Relaxed structures: Al2O3

Biaxial strain was applied to Al2O3 in the (0001) plane. Positive strain is tensile. The atoms and the rest of the lattice relaxed, so that the only stress is the imposed one.

Al2O3 (R3m), relaxed in LDA (GPAW):
{"group": "R3m", "cell": {"a": 3.002, "c": 17.185}, "sites": [["Al", "3a", 0, 0, 0.3067], ["Al", "3a", 0, 0, 0.8071], ["O", "3a", 0, 0, 0.1935], ["O", "3a", 0, 0, 0.418], ["O", "3a", 0, 0, 0.9718]]}

Al2O3 (R3m), relaxed in revTPSS (VASP):
{"group": "R3m", "cell": {"a": 3.021, "c": 17.388}, "sites": [["Al", "3a", 0, 0, 0.3068], ["Al", "3a", 0, 0, 0.807], ["O", "3a", 0, 0, 0.1936], ["O", "3a", 0, 0, 0.4178], ["O", "3a", 0, 0, 0.9718]]}

Al2O3 (R3m), -0.75% biaxial strain in the (0001) plane, relaxed in r2SCAN (our DFT code):
{"group": "R3m", "cell": {"a": 2.98, "c": 17.401}, "sites": [["Al", "3a", 0, 0, 0.1931], ["Al", "3a", 0, 0, 0.6933], ["O", "3a", 0, 0, 0.028], ["O", "3a", 0, 0, 0.5823], ["O", "3a", 0, 0, 0.8063]]}

Al2O3 (R3m), -0.75% biaxial strain in the (0001) plane, relaxed in PBEsol (our DFT code):
{"group": "R3m", "cell": {"a": 2.993, "c": 17.388}, "sites": [["Al", "3a", 0, 0, 0.193], ["Al", "3a", 0, 0, 0.6932], ["O", "3a", 0, 0, 0.0281], ["O", "3a", 0, 0, 0.5823], ["O", "3a", 0, 0, 0.8063]]}

Al2O3 (R3m), -0.75% biaxial strain in the (0001) plane, relaxed in LDA (GPAW):
{"group": "R3m", "cell": {"a": 2.98, "c": 17.252}, "sites": [["Al", "3a", 0, 0, 0.1931], ["Al", "3a", 0, 0, 0.6933], ["O", "3a", 0, 0, 0.0281], ["O", "3a", 0, 0, 0.5822], ["O", "3a", 0, 0, 0.8063]]}

Al2O3 (R3m), -0.75% biaxial strain in the (0001) plane, relaxed in revTPSS (VASP):
{"group": "R3m", "cell": {"a": 2.999, "c": 17.452}, "sites": [["Al", "3a", 0, 0, 0.1931], ["Al", "3a", 0, 0, 0.6932], ["O", "3a", 0, 0, 0.0282], ["O", "3a", 0, 0, 0.5823], ["O", "3a", 0, 0, 0.8063]]}

Al2O3 (R3m), +0.75% biaxial strain in the (0001) plane, relaxed in r2SCAN (our DFT code):
{"group": "R3m", "cell": {"a": 3.025, "c": 17.276}, "sites": [["Al", "3a", 0, 0, 0.1929], ["Al", "3a", 0, 0, 0.6933], ["O", "3a", 0, 0, 0.0281], ["O", "3a", 0, 0, 0.582], ["O", "3a", 0, 0, 0.8066]]}

Al2O3 (R3m), +0.75% biaxial strain in the (0001) plane, relaxed in PBEsol (our DFT code):
{"group": "R3m", "cell": {"a": 3.038, "c": 17.257}, "sites": [["Al", "3a", 0, 0, 0.3067], ["Al", "3a", 0, 0, 0.8072], ["O", "3a", 0, 0, 0.1934], ["O", "3a", 0, 0, 0.418], ["O", "3a", 0, 0, 0.9717]]}

Al2O3 (R3m), +0.75% biaxial strain in the (0001) plane, relaxed in LDA (GPAW):
{"group": "R3m", "cell": {"a": 3.025, "c": 17.117}, "sites": [["Al", "3a", 0, 0, 0.1928], ["Al", "3a", 0, 0, 0.6934], ["O", "3a", 0, 0, 0.0283], ["O", "3a", 0, 0, 0.5819], ["O", "3a", 0, 0, 0.8067]]}

Al2O3 (R3m), +0.75% biaxial strain in the (0001) plane, relaxed in revTPSS (VASP):
{"group": "R3m", "cell": {"a": 3.044, "c": 17.321}, "sites": [["Al", "3a", 0, 0, 0.1928], ["Al", "3a", 0, 0, 0.6933], ["O", "3a", 0, 0, 0.0283], ["O", "3a", 0, 0, 0.582], ["O", "3a", 0, 0, 0.8065]]}

Al2O3 (R3m), +1.5% biaxial strain in the (0001) plane, relaxed in PBEsol (our DFT code):
{"group": "R3m", "cell": {"a": 3.061, "c": 17.187}, "sites": [["Al", "3a", 0, 0, 0.3067], ["Al", "3a", 0, 0, 0.8073], ["O", "3a", 0, 0, 0.1932], ["O", "3a", 0, 0, 0.4182], ["O", "3a", 0, 0, 0.9716]]}

Al2O3 (R3m), +1.5% biaxial strain in the (0001) plane, relaxed in LDA (GPAW):
{"group": "R3m", "cell": {"a": 3.047, "c": 17.047}, "sites": [["Al", "3a", 0, 0, 0.1927], ["Al", "3a", 0, 0, 0.6934], ["O", "3a", 0, 0, 0.0284], ["O", "3a", 0, 0, 0.5817], ["O", "3a", 0, 0, 0.8068]]}

Al2O3 (R3m), +1.5% biaxial strain in the (0001) plane, relaxed in revTPSS (VASP):
{"group": "R3m", "cell": {"a": 3.067, "c": 17.252}, "sites": [["Al", "3a", 0, 0, 0.3067], ["Al", "3a", 0, 0, 0.8073], ["O", "3a", 0, 0, 0.1933], ["O", "3a", 0, 0, 0.4181], ["O", "3a", 0, 0, 0.9716]]}

Al2O3 (R3m), +1.5% biaxial strain in the (0001) plane, other dimensions held, relaxed in r2SCAN (our DFT code):
{"group": "R3m", "cell": {"a": 3.048, "c": 17.339}, "sites": [["Al", "3a", 0, 0, 0.1929], ["Al", "3a", 0, 0, 0.6933], ["O", "3a", 0, 0, 0.0282], ["O", "3a", 0, 0, 0.5819], ["O", "3a", 0, 0, 0.8067]]}

Al2O3 (R3m), +1.5% biaxial strain in the (0001) plane, other dimensions held, relaxed in PBEsol (our DFT code):
{"group": "R3m", "cell": {"a": 3.061, "c": 17.324}, "sites": [["Al", "3a", 0, 0, 0.3067], ["Al", "3a", 0, 0, 0.8073], ["O", "3a", 0, 0, 0.1933], ["O", "3a", 0, 0, 0.4181], ["O", "3a", 0, 0, 0.9717]]}

Al2O3 (R3m), +1.5% biaxial strain in the (0001) plane, other dimensions held, relaxed in LDA (GPAW):
{"group": "R3m", "cell": {"a": 3.047, "c": 17.186}, "sites": [["Al", "3a", 0, 0, 0.1928], ["Al", "3a", 0, 0, 0.6933], ["O", "3a", 0, 0, 0.0283], ["O", "3a", 0, 0, 0.5818], ["O", "3a", 0, 0, 0.8068]]}

Al2O3 (R3m), +1.5% biaxial strain in the (0001) plane, other dimensions held, relaxed in revTPSS (VASP):
{"group": "R3m", "cell": {"a": 3.067, "c": 17.388}, "sites": [["Al", "3a", 0, 0, 0.3068], ["Al", "3a", 0, 0, 0.8072], ["O", "3a", 0, 0, 0.1933], ["O", "3a", 0, 0, 0.418], ["O", "3a", 0, 0, 0.9717]]}
